Relaxed structures: K11SrNa4Ag8As8

A second Sr atom was put on K sites at different distances from the first, in Sr-doped K3NaAg2As2. All runs used one cell of 32 atoms, in which the atoms and the lattice relaxed.

K11SrNa4Ag8As8 (Cm), relaxed in r2SCAN:
{"group": "Cm", "cell": {"a": 15.763, "b": 11.79, "c": 12.43, "beta": 128.82}, "sites": [["Ag", "4b", 0.1469, 0.3744, 0.1641], ["Ag", "4b", 0.1485, 0.1258, 0.6792], ["Ag", "4b", 0.1566, 0.379, 0.6814], ["Ag", "4b", 0.1571, 0.1238, 0.1797], ["As", "2a", 0.2758, 0.5, 0.1584], ["As", "2a", 0.2926, 0, 0.7032], ["As", "2a", 0.293, 0, 0.1861], ["As", "2a", 0.2933, 0.5, 0.6873], ["As", "4b", 0.0185, 0.2623, 0.6742], ["As", "4b", 0.0234, 0.2471, 0.1766], ["K", "2a", 0.062, 0, 0.8513], ["K", "2a", 0.0643, 0, 0.3527], ["K", "2a", 0.0671, 0.5, 0.3527], ["K", "4b", 0.2515, 0.2452, 0.5076], ["K", "4b", 0.254, 0.2423, 0.0026], ["K", "4b", 0.416, 0.2563, 0.8505], ["K", "4b", 0.4174, 0.2545, 0.3462], ["Na", "2a", 0.3906, 0.5, 0.5005], ["Na", "2a", 0.3916, 0.5, 0.0009], ["Na", "2a", 0.3996, 0, 0.484], ["Na", "2a", 0.4037, 0, 0.0109], ["Sr", "2a", 0.0539, 0.5, 0.8364]]}

K11SrNa4Ag8As8 (Cm), relaxed in PBEsol:
{"group": "Cm", "cell": {"a": 15.532, "b": 11.72, "c": 12.345, "beta": 128.58}, "sites": [["Ag", "4b", 0.1465, 0.3742, 0.1626], ["Ag", "4b", 0.1501, 0.1265, 0.6801], ["Ag", "4b", 0.1564, 0.3788, 0.6813], ["Ag", "4b", 0.1571, 0.1237, 0.1798], ["As", "2a", 0.2755, 0.5, 0.1566], ["As", "2a", 0.2923, 0, 0.7005], ["As", "2a", 0.2931, 0, 0.1854], ["As", "2a", 0.2935, 0.5, 0.6874], ["As", "4b", 0.0187, 0.2609, 0.6751], ["As", "4b", 0.0234, 0.2474, 0.1773], ["K", "2a", 0.0633, 0, 0.8529], ["K", "2a", 0.0641, 0, 0.3519], ["K", "2a", 0.0673, 0.5, 0.3525], ["K", "4b", 0.2507, 0.2461, 0.5066], ["K", "4b", 0.2534, 0.2429, 0.0027], ["K", "4b", 0.4165, 0.256, 0.8523], ["K", "4b", 0.4173, 0.2537, 0.3474], ["Na", "2a", 0.3919, 0.5, 0.5016], ["Na", "2a", 0.3926, 0.5, 0.0014], ["Na", "2a", 0.3957, 0, 0.4827], ["Na", "2a", 0.4028, 0, 0.0095], ["Sr", "2a", 0.0546, 0.5, 0.836]]}

K5SrNa2Ag4As4 (P1), close pair, spin-polarized, relaxed in r2SCAN:
32
Lattice="4.8094 5.8561 6.2076 -4.836 5.8863 -6.2162 -7.4268 -5.8585 6.1833" pbc="T T T"
As -4.215 5.853 -2.949
K -6.15 2.932 -2.304
Ag -9.28 1.474 -1.286
Ag -2.935 7.345 -1.325
Ag -3.09 1.476 -1.198
Ag -3.036 4.398 -1.22
K -6.135 5.827 -0.057
K -6.011 0.046 -0.04
K -0.027 0.116 0.027
K -0.004 5.766 0.036
As -1.746 8.822 0.387
As -8.22 2.885 0.581
As -1.956 2.931 0.554
Na 1.245 8.746 1.752
Sr -8.78 -0.018 1.947
Na -4.625 2.951 1.888
Na 1.306 2.992 1.957
K -2.666 -0.059 2.105
K -2.635 5.922 2.056
As -5.792 0.193 3.327
As -5.699 5.752 3.274
As 0.496 5.867 3.333
Sr -7.4 3.033 3.841
K -7.433 -2.996 3.896
K -1.326 2.934 3.934
Ag -4.457 -1.502 4.867
Ag 1.817 4.391 4.929
Ag -4.493 1.55 5.047
Ag -4.462 4.43 5.04
As -3.246 3.016 6.764
Na 0.067 2.88 8.067
K -3.973 0.07 8.167

K5SrNa2Ag4As4 (P1), close pair, spin-polarized, relaxed in PBEsol:
32
Lattice="4.7783 5.8212 6.0916 -4.7802 5.8349 -6.1037 -7.4347 -5.833 6.12" pbc="T T T"
As -4.182 5.803 -2.906
K -6.102 2.901 -2.254
Ag -2.874 7.284 -1.33
Ag -9.247 1.43 -1.204
Ag -3.084 1.47 -1.16
Ag -3.008 4.358 -1.204
K -0.043 0.099 0.015
K -0.005 5.733 0.04
K -6.085 5.799 -0.043
As -1.719 8.75 0.38
As -8.139 2.847 0.591
As -1.923 2.913 0.557
Na 1.265 8.688 1.741
Na -4.597 2.936 1.841
Na 1.309 2.968 1.89
Sr -8.768 -0.046 1.959
K -2.644 5.877 2.025
K -2.661 -0.044 2.075
As -5.756 0.102 3.314
As -5.697 5.72 3.252
As 0.478 5.834 3.278
Sr -7.365 2.968 3.811
K -7.449 -2.993 3.888
K -1.308 2.92 3.878
Ag 1.805 4.364 4.833
Ag -4.478 -1.501 4.884
Ag -4.491 1.521 4.978
Ag -4.465 4.372 4.969
K -1.219 5.85 6.066
As -3.252 2.976 6.676
Na 0.016 2.894 7.961
K -4.009 0.056 8.08

K5SrNa2Ag4As4 (P1), middle pair, relaxed in r2SCAN:
32
Lattice="4.9663 5.8799 6.1046 -4.9555 5.8727 -6.1062 -7.5664 -5.884 5.9949" pbc="T T T"
As -4.628 5.876 -2.619
K -6.231 2.888 -2.382
Ag -9.477 1.483 -1.308
Ag -3.18 1.474 -1.177
Ag -3.251 4.395 -1.082
Ag -3.191 7.379 -1.138
K -6.387 0.023 -0.033
K -0.007 5.772 0.014
K 0.027 0.082 0.067
As -1.626 8.831 0.278
As -8.24 2.994 0.434
As -1.865 2.922 0.453
Na -4.544 2.885 1.745
Na 1.447 3.024 1.855
K -9.123 -0.123 1.993
K -2.69 -0.053 1.995
K -2.668 5.943 2.014
As -5.785 0.092 3.177
As -5.748 5.749 3.161
As 0.466 5.884 3.322
Sr -7.405 2.899 3.593
K -7.488 -2.938 3.679
K -1.282 3.006 3.758
Ag -4.482 -1.435 4.796
Ag -4.471 1.461 4.865
Ag -4.524 4.305 4.879
Ag 1.866 4.402 4.859
Sr -1.433 0.011 6.148
As -3.142 2.863 6.526
Na -6.181 2.815 7.541
Na 0.176 3.028 7.722
K -4.118 0.089 8.19

K5SrNa2Ag4As4 (P1), middle pair, relaxed in PBEsol:
32
Lattice="4.88 5.8453 6.0107 -4.8752 5.8362 -6.0057 -7.5303 -5.8412 5.9725" pbc="T T T"
As -4.588 5.843 -2.563
K -6.157 2.874 -2.314
Ag -9.378 1.479 -1.218
Ag -3.138 1.47 -1.148
Ag -3.137 7.327 -1.119
Ag -3.221 4.37 -1.048
K -6.316 0.022 0.004
K -0.016 5.746 0.017
K 0.008 0.077 0.053
As -1.61 8.775 0.295
As -1.841 2.909 0.466
As -8.132 2.979 0.481
Na -4.541 2.875 1.723
Na 1.425 2.992 1.805
K -9.062 -0.109 2.03
K -2.705 -0.047 1.991
K -2.671 5.898 2.02
As -5.772 0.09 3.191
As -5.725 5.738 3.173
As 0.432 5.851 3.289
Sr -7.36 2.887 3.61
K -7.449 -2.908 3.697
K -1.286 2.986 3.732
Ag -4.463 -1.42 4.779
Ag -4.449 1.459 4.836
Ag 1.832 4.378 4.786
Ag -4.504 4.291 4.855
Sr -1.456 0.007 6.082
As -3.134 2.856 6.478
Na -6.161 2.821 7.519
Na 0.115 2.987 7.643
K -4.14 0.092 8.118

K5SrNa2Ag4As4 (P1), far pair, relaxed in r2SCAN:
32
Lattice="4.7718 5.8734 6.2008 -4.7694 5.867 -6.1965 -7.4219 -5.8696 6.2139" pbc="T T T"
As -4.321 5.85 -2.84
K -6.105 3.016 -2.207
Ag -9.126 1.474 -1.35
Ag -2.973 7.318 -1.266
Ag -3.109 1.511 -1.129
Ag -3.072 4.434 -1.147
K -6.179 0.048 0.025
K -12.069 0.097 0.022
As -1.686 8.743 0.405
As -8.223 2.939 0.578
As -1.889 3.01 0.597
Na -4.582 2.861 1.854
Na 1.256 8.825 1.854
K -8.782 -0.068 2.046
K -2.595 -0.073 2.012
Na 1.266 2.904 2.01
Sr -2.562 5.936 1.968
As -5.497 5.701 3.211
As -5.636 0.161 3.287
As 0.373 5.913 3.412
Sr -7.368 2.904 3.801
K -7.452 -2.926 3.908
K -1.326 2.87 4.013
Ag -4.434 -1.471 4.89
Ag 1.775 4.38 4.93
Ag -4.415 1.505 5.045
Ag -4.356 4.362 5.019
K -7.188 -0.119 6.218
K -1.426 -0.043 6.195
As -3.254 2.926 6.804
Na -0.073 3.003 8.017
K -4.028 0.062 8.296

K5SrNa2Ag4As4 (P1), far pair, relaxed in PBEsol:
32
Lattice="4.7264 5.8302 6.1049 -4.7228 5.8223 -6.1001 -7.4086 -5.8261 6.1617" pbc="T T T"
As -4.297 5.811 -2.787
K -6.061 2.984 -2.162
Ag -9.068 1.457 -1.286
Ag -2.947 7.262 -1.235
Ag -3.086 1.497 -1.105
Ag -3.054 4.396 -1.123
K -6.142 0.031 0.045
K -12.018 0.086 0.06
As -1.674 8.681 0.417
As -8.156 2.916 0.602
As -1.874 2.982 0.599
Na -4.582 2.846 1.822
Na 1.26 8.756 1.828
Sr -2.568 5.878 1.948
K -2.608 -0.062 2.005
Na 1.27 2.891 1.974
K -8.762 -0.066 2.054
As -5.487 5.688 3.181
As -5.634 0.137 3.267
As 0.356 5.861 3.369
Sr -7.335 2.88 3.789
K -7.423 -2.904 3.889
K -1.33 2.855 3.968
Ag -4.431 -1.454 4.864
Ag 1.756 4.35 4.869
Ag -4.424 1.495 4.991
Ag -4.356 4.333 4.956
K -1.442 -0.03 6.112
K -7.194 -0.108 6.161
As -3.266 2.907 6.724
Na -0.076 2.967 7.924
K -4.049 0.062 8.207

K3NaAg2As2 (Cm), relaxed in r2SCAN:
{"group": "Cm", "cell": {"a": 15.843, "b": 11.749, "c": 12.428, "beta": 128.46}, "sites": [["Ag", "4b", 0.1514, 0.3746, 0.6748], ["Ag", "4b", 0.1514, 0.1254, 0.1748], ["Ag", "4b", 0.1514, 0.3747, 0.1748], ["Ag", "4b", 0.1515, 0.1253, 0.6748], ["As", "2a", 0.2901, 0.5, 0.693], ["As", "2a", 0.2901, 0, 0.693], ["As", "2a", 0.2902, 0, 0.1931], ["As", "2a", 0.2902, 0.5, 0.1931], ["As", "4b", 0.0174, 0.25, 0.169], ["As", "4b", 0.0174, 0.25, 0.669], ["K", "2a", 0.0624, 0.5, 0.3512], ["K", "2a", 0.0624, 0, 0.3512], ["K", "2a", 0.0624, 0, 0.8512], ["K", "2a", 0.0625, 0.5, 0.8512], ["K", "4b", 0.2498, 0.25, 0.5007], ["K", "4b", 0.2498, 0.25, 0.0007], ["K", "4b", 0.4164, 0.25, 0.844], ["K", "4b", 0.4164, 0.25, 0.344], ["Na", "2a", 0.4027, 0.5, 0.0046], ["Na", "2a", 0.4027, 0, 0.5046], ["Na", "2a", 0.4027, 0, 0.0045], ["Na", "2a", 0.4028, 0.5, 0.5046]]}

K3NaAg2As2 (Cm), relaxed in PBEsol:
{"group": "Cm", "cell": {"a": 15.618, "b": 11.68, "c": 12.358, "beta": 128.35}, "sites": [["Ag", "4b", 0.1513, 0.1253, 0.6746], ["Ag", "4b", 0.1514, 0.3747, 0.6746], ["Ag", "4b", 0.1514, 0.3747, 0.1746], ["Ag", "4b", 0.1515, 0.1253, 0.1746], ["As", "2a", 0.2903, 0, 0.6923], ["As", "2a", 0.2904, 0.5, 0.6922], ["As", "2a", 0.2904, 0.5, 0.1923], ["As", "2a", 0.2905, 0, 0.1922], ["As", "4b", 0.0175, 0.2501, 0.6699], ["As", "4b", 0.0176, 0.2499, 0.1699], ["K", "2a", 0.063, 0.5, 0.8511], ["K", "2a", 0.063, 0, 0.3511], ["K", "2a", 0.063, 0, 0.8511], ["K", "2a", 0.0631, 0.5, 0.3511], ["K", "4b", 0.2492, 0.2499, 0.5004], ["K", "4b", 0.2493, 0.2501, 0.0003], ["K", "4b", 0.4165, 0.25, 0.8456], ["K", "4b", 0.4167, 0.25, 0.3456], ["Na", "2a", 0.4021, 0.5, 0.5038], ["Na", "2a", 0.4021, 0, 0.0038], ["Na", "2a", 0.4023, 0, 0.5037], ["Na", "2a", 0.4023, 0.5, 0.0038]]}
